Relaxed structures: SnSe2

Shear strain was applied to SnSe2 between [11-20] and [1-100]. The strain is the decrease of the right angle between them, in hundredths of a radian. Only the atoms relaxed in the strained cells.

SnSe2 (P-3m1), +2.25% shear strain between [11-20] and [1-100], relaxed in PBE+D3(BJ) (GPAW):
{"group": "P-1", "cell": {"a": 3.797, "b": 3.835, "c": 5.999, "alpha": 90.0, "beta": 90.0, "gamma": 119.03}, "sites": [["Se", "2i", 0.3334, 0.6655, 0.2653], ["Sn", "1a", 0, 0, 0]]}

SnSe2 (P-3m1), +4.5% shear strain between [11-20] and [1-100], relaxed in PBE+D3(BJ) (GPAW):
{"group": "P-1", "cell": {"a": 3.76, "b": 3.836, "c": 5.999, "alpha": 90.0, "beta": 90.0, "gamma": 118.05}, "sites": [["Se", "2i", 0.3336, 0.6644, 0.2654], ["Sn", "1a", 0, 0, 0]]}

SnSe2 (P-3m1), +6.75% shear strain between [11-20] and [1-100], relaxed in PBE+D3(BJ) (GPAW):
{"group": "P-1", "cell": {"a": 3.723, "b": 3.837, "c": 5.999, "alpha": 90.0, "beta": 90.0, "gamma": 117.07}, "sites": [["Se", "2i", 0.3339, 0.6633, 0.2654], ["Sn", "1a", 0, 0, 0]]}
